Relaxed structures: SnSi5

One point defect at a time was put into SnSi5: Si vacancy (site 2 of 5); Si vacancy (site 5 of 5); Sn vacancy. The perfect cell has 24 atoms. Its lattice was held, and the atoms relaxed.

A neutral Si vacancy (site 2 of 5) in SnSi5 (P3m1), 24-atom cell, relaxed in PBEsol (VASP):
{"group": "P3m1", "cell": {"a": 7.938, "c": 9.76}, "sites": [["Si", "1a", 0, 0, 0.494], ["Si", "1a", 0, 0, 0.7419], ["Si", "1b", "1/3", "2/3", 0.2653], ["Si", "1c", "2/3", "1/3", 0.0928], ["Si", "3d", 0.0129, 0.5064, 0.7098], ["Si", "3d", 0.0177, 0.5089, 0.4666], ["Si", "3d", 0.1757, 0.3514, 0.1184], ["Si", "3d", 0.3311, 0.1655, 0.1713], ["Si", "3d", 0.3348, 0.1674, 0.4141], ["Sn", "1c", "2/3", "1/3", 0.8143], ["Sn", "3d", 0.1717, 0.3435, 0.8449]]}

A neutral Si vacancy (site 5 of 5) in SnSi5 (P3m1), 24-atom cell, relaxed in PBEsol (VASP):
{"group": "P3m1", "cell": {"a": 7.938, "c": 9.76}, "sites": [["Si", "1a", 0, 0, 0.2772], ["Si", "1b", "1/3", "2/3", 0.1031], ["Si", "1c", "2/3", "1/3", 0.5044], ["Si", "1c", "2/3", "1/3", 0.7522], ["Si", "3d", 0.0015, 0.5007, 0.4245], ["Si", "3d", 0.1577, 0.3155, 0.4771], ["Si", "3d", 0.1603, 0.3206, 0.7203], ["Si", "3d", 0.3152, 0.1576, 0.1289], ["Si", "3d", 0.5011, 0.0023, 0.1817], ["Sn", "1b", "1/3", "2/3", 0.8248], ["Sn", "3d", 0.3232, 0.1616, 0.8553]]}

A neutral Sn vacancy in SnSi5 (P3m1), 24-atom cell, spin-polarized, relaxed in PBEsol (VASP):
{"group": "P3m1", "cell": {"a": 7.938, "c": 9.76}, "sites": [["Si", "1a", 0, 0, 0.0687], ["Si", "1b", "1/3", "2/3", 0.4827], ["Si", "1b", "1/3", "2/3", 0.725], ["Si", "1c", "2/3", "1/3", 0.1864], ["Si", "1c", "2/3", "1/3", 0.4376], ["Si", "3d", 0.1618, 0.3235, 0.1651], ["Si", "3d", 0.1632, 0.3264, 0.412], ["Si", "3d", 0.2262, 0.1131, 0.7456], ["Si", "3d", 0.3246, 0.1623, 0.5044], ["Si", "3d", 0.501, 0.002, 0.0999], ["Sn", "3d", 0.5104, 0.0208, 0.8279]]}
